YRe2GeC (Cmcm)

YRe2GeC was built from LaRe2SiC (Cmcm; itself made from YRe2SiC by substitution) by replacing La by Y, then replacing Si by Ge.

Method
The geometry is from PBE (Quantum ESPRESSO, 80 Ry cutoff) under symmetry constraints. Values from the machine-learned potential PET-MAD-S 1.6 and PBEsol (VASP) follow a separate relaxation.

Computing times, on virtual CPUs of a shared server
Method | k-points | One run
PBE (Quantum ESPRESSO) | 8×8×4 | 4 min on 16 CPUs
PBEsol (VASP) | 8×8×4 | not given
MS2 (VASP) | 8×8×4 | not given
PET-MAD-S 1.6 | n/a | under 1 s on 1 CPU
One run is the wall time to compute the 10-atom cell from scratch, at fixed geometry with those k-points, plus any analysis of its bands, orbitals and charges, which differs between methods.

A machine-learned potential finds that this structure, once disturbed, distorts and gains at least 19 meV per atom. The density of states is a broadened average over interpolated bands, and can be 20% or more from the value at the Fermi level itself. The formation energy's elemental references include diamond-cubic C.

Structure
data_YRe2GeC
_symmetry_space_group_name_H-M 'Cmcm'
_symmetry_Int_Tables_number 63
_cell_length_a 4.008
_cell_length_b 10.897
_cell_length_c 7.441
_cell_angle_alpha 90
_cell_angle_beta 90
_cell_angle_gamma 90
loop_
_atom_site_label
_atom_site_fract_x
_atom_site_fract_y
_atom_site_fract_z
C1 0 0 0
Ge1 0 0.7353 0.25
Y1 0 0.4579 0.25
Re1 0 0.1725 0.0608

Properties
Formation energy (eV/atom): PBE gives −0.297, PET-MAD-S 1.6 gives −0.382, PBEsol gives −0.292
Volume per atom (Å³): PBE gives 16.25, PET-MAD-S 1.6 gives 15.91, PBEsol gives 15.88
Bulk modulus (GPa): PET-MAD-S 1.6 gives 190
Density of states within 0.4 eV of E_F (states/eV per atom): PBE gives 0.55, PBEsol gives 0.53

It has no band gap in PBE, and the states at the Fermi level are mainly Re d.

Stability
At 0 K, PET-MAD-S 1.6 finds it unstable, with imaginary vibration in a supercell of 80 atoms (down to 61i cm⁻¹).